Ti2FeIr2PdAl2 (P-4m2)

The starting structure is a calculated one from the Open Quantum Materials Database.

How was it computed?
The geometry is from PBEsol (our DFT code, 420 eV cutoff) under symmetry constraints. Single-point runs followed with all-electron LDA (FLEUR). Values from the hybrid HSE06 (our DFT code) and the machine-learned potential PET-OMat-S follow a separate relaxation.

Computing times, on virtual CPUs of a shared AMD EPYC server
Method | k-points | One run
PBEsol (our DFT code) | 9×9×6 | 86 s on 1 CPU
LDA (FLEUR) | 9×9×6 | not given
TM (VASP) | 9×9×6 | not given
r2SCAN (our DFT code) | 9×9×6 | 1.9 min on 1 CPU
HSE06 (our DFT code) | 7×7×5 | 2.7 min on 8 CPUs
PET-OMat-S | n/a | under 1 s on 1 CPU
PBEsol+DMFT (w2dynamics) | 10×10×6 | not given
One run is the wall time to compute the 8-atom cell from scratch, at fixed geometry with those k-points, plus any analysis of its bands, orbitals and charges, which differs between methods. DMFT's k-points and times are for primitive cells, which can have fewer atoms, and one run covers its bands and all the iterations of its loop.

PBEsol: This metal's shear constants change too much with the k-mesh or smearing to give. HSE06 tends to make a metal's bands too wide and its moments too large, so a GGA is often nearer to measurement. The density of states is a broadened average over interpolated bands, and can be 20% or more from the value at the Fermi level itself. The spins were started parallel, and another order may lie lower. A review of the runs doubts the bulk modulus from HSE06 (our DFT code), as the result may have an error that comes from the set-up or the analysis.

Where are the atoms?
{"space_group": "P-4m2 (No. 115)", "abc_angstrom": [4.154, 4.154, 6.355], "angles": [90, 90, 90], "sites": [["Al", "2g", 0.5, 0, 0.2457], ["Ti", "2g", 0, 0.5, 0.2358], ["Fe", "1a", 0, 0, 0], ["Pd", "1c", 0.5, 0.5, 0.5], ["Ir", "1b", 0.5, 0.5, 0], ["Ir", "1d", 0, 0, 0.5]]}

What does the calculation predict?
Formation energy (eV/atom): PBEsol gives −0.830, HSE06 gives −0.907, PET-OMat-S gives −0.834
Spin moment per atom (μB): PBEsol gives 0.07, HSE06 gives 0.08, LDA gives 0.06
Volume per atom (Å³): PBEsol gives 13.71, HSE06 gives 13.84, PET-OMat-S gives 14.13
Bulk modulus (GPa): PBEsol gives 217, HSE06 gives 111, PET-OMat-S gives 198
Density of states at E_F (states/eV per atom): PBEsol gives 0.47, HSE06 gives 0.25, LDA gives 0.54
Highest phonon at Γ (cm⁻¹): PBEsol gives 357, HSE06 gives 373, PET-OMat-S gives 366

It has no band gap in PBEsol. It has none in HSE06 either. Dynamical mean-field theory (PBEsol+DMFT in w2dynamics; U = 6.6 eV and J = 0.82 eV on Fe d; U = 5.1 eV and J = 0.7 eV on Pd d; U = 3.7 eV and J = 0.57 eV on Ti d) describes the paramagnet at 600 K. Such results depend on U and J. The paramagnet is a Fermi liquid. It has a mass enhancement of 1.5 and no large unscreened d moment.

What is known of its stability?
At 0 K, PBEsol finds no imaginary vibration at the zone centre.